Computed properties of Y4Ge2Br3Cl (Cm)

This crystal was derived from Y2GeCl2 (P-3m1) by replacing 75% of the Cl by Br in an ordered pattern.

Method
r2SCAN+D3(BJ): meta-GGA DFT, gave the structure
HSE06+D3(BJ): hybrid DFT, relaxed for itself
rVV10: plane-wave DFT, relaxed for itself

Computing times, on virtual CPUs of a shared AMD EPYC server
Method | k-points | One run
r2SCAN+D3(BJ) | 8×8×8 | 2.8 min on 2 CPUs
rVV10 | 8×8×8 | 2 min on 2 CPUs
HSE06+D3(BJ) | 4×4×4 | 2.5 min on 2 CPUs
One run is the wall time to compute the 10-atom cell from scratch, at fixed geometry with those k-points, plus any analysis of its bands, orbitals and charges, which differs between methods. Semilocal runs correct the energies, forces and stresses of HSE06+D3(BJ) for a coarse k-mesh, and a single run's time leaves them out.

The formation energy's elemental references include the Br2 molecule. HSE06+D3(BJ): In tests on layered crystals, this functional made a layer's own lattice about 1% too small, and put the layers about 3% too close. The HSE06+D3(BJ) k-mesh is coarse, which can put its gap about 0.05 eV off.

Structure
data_Y4Ge2Br3Cl
_symmetry_space_group_name_H-M 'Cm'
_symmetry_Int_Tables_number 8
_cell_length_a 20.652
_cell_length_b 4.106
_cell_length_c 7.106
_cell_angle_alpha 90
_cell_angle_beta 110.12
_cell_angle_gamma 90
loop_
_atom_site_label
_atom_site_fract_x
_atom_site_fract_y
_atom_site_fract_z
Br1 0.3284 0 0.9966
Br2 0.8287 0 0.4941
Cl1 0.6632 0 0.9972
Br3 0.1728 0 0.5051
Ge1 0.0005 0 0.0003
Ge2 0.5015 0 0.5017
Y1 0.0838 0 0.7532
Y2 0.5829 0 0.2467
Y3 0.9194 0 0.2536
Y4 0.4187 0 0.7515

Properties
Property | Method and value
Band gap (eV) | r2SCAN+D3(BJ) gives 0.31, HSE06+D3(BJ) gives 0.39, rVV10 gives 0.07
Formation energy (eV/atom) | r2SCAN+D3(BJ) gives −1.868, HSE06+D3(BJ) gives −1.837, rVV10 gives −1.666
Volume per atom (Å³) | r2SCAN+D3(BJ) gives 28.29, HSE06+D3(BJ) gives 27.17, rVV10 gives 28.62
Bulk modulus (GPa) | rVV10 gives 30

In r2SCAN+D3(BJ) the gap is nearly direct in this ordered cell; the valence edge is mainly Ge p and Y d; the conduction edge is mainly Y d.

Stability
At 0 K, r2SCAN+D3(BJ) finds no imaginary vibration at the zone centre.